Relaxed structures: TiSe

One point defect at a time was put into TiSe: Se vacancy; Ti-on-Se antisite. The perfect cell has 32 atoms. Its lattice was held, and the atoms relaxed.

A neutral Se vacancy in TiSe (Pnma), 32-atom cell, relaxed in PBEsol:
31
Lattice="-6.3968 0 -6.1742 6.3968 0 -6.1742 0 -6.8191 -6.1742" pbc="T T T"
Se 1.374 -5.964 -15.892
Ti -3.169 -5.983 -14.227
Ti 3.261 -5.967 -14.218
Ti 0.018 -5.947 -13.546
Ti 0.018 -2.577 -13.546
Se -1.84 -5.969 -11.859
Se 4.558 -5.944 -11.891
Se -1.84 -2.555 -11.859
Ti -0.03 -4.262 -11.183
Ti -0.05 -0.859 -11.145
Ti 3.197 -4.262 -10.5
Ti -3.246 -4.262 -10.426
Se 1.399 -5.948 -9.787
Se 1.399 -2.576 -9.787
Se -5.023 -2.56 -9.717
Se -1.368 -4.262 -8.768
Se 5.002 -4.262 -8.774
Se -1.378 -0.853 -8.774
Ti 3.228 -2.541 -8.052
Ti -3.136 -2.557 -8.044
Ti 0.058 -5.982 -7.379
Ti 0.058 -2.542 -7.379
Se 1.824 -4.262 -6.655
Se -4.577 -0.919 -6.655
Se 1.82 -0.786 -6.655
Se -1.839 -2.58 -5.717
Ti -0.037 -4.262 -4.97
Ti -0.05 -0.846 -4.97
Ti 3.16 -0.859 -4.28
Ti -3.237 -0.845 -4.28
Se -1.378 -0.852 -2.6

A neutral Ti-on-Se antisite in TiSe (Pnma), 32-atom cell, relaxed in PBEsol:
32
Lattice="-6.3968 0 -6.1742 6.3968 0 -6.1742 0 -6.8191 -6.1742" pbc="T T T"
Se 1.367 -5.964 -15.936
Ti 3.256 -5.971 -14.311
Ti -3.168 -5.991 -14.197
Ti 0.074 -5.941 -13.594
Ti 0.074 -2.583 -13.594
Ti 1.945 -4.262 -12.578
Se -1.809 -5.976 -11.882
Se 4.491 -5.903 -11.918
Se -1.809 -2.547 -11.882
Ti -0.064 -0.805 -11.167
Ti -0.02 -4.262 -11.102
Ti -3.256 -4.262 -10.478
Ti 3.195 -4.262 -10.329
Se -5.03 -2.559 -9.762
Se 1.387 -5.976 -9.745
Se 1.387 -2.548 -9.745
Se -1.378 -4.262 -8.789
Se -1.381 -0.836 -8.792
Se 5.04 -4.262 -8.736
Ti -3.141 -2.553 -8.137
Ti 3.229 -2.532 -8.023
Ti 0.033 -5.991 -7.369
Ti 0.033 -2.533 -7.369
Se 1.792 -4.262 -6.653
Se -4.574 -0.901 -6.664
Se 1.823 -0.804 -6.664
Se -1.906 -2.621 -5.744
Ti -0.069 -4.262 -4.967
Ti -0.064 -0.9 -4.992
Ti -3.236 -0.86 -4.314
Ti 3.161 -0.845 -4.314
Se -1.381 -0.869 -2.618
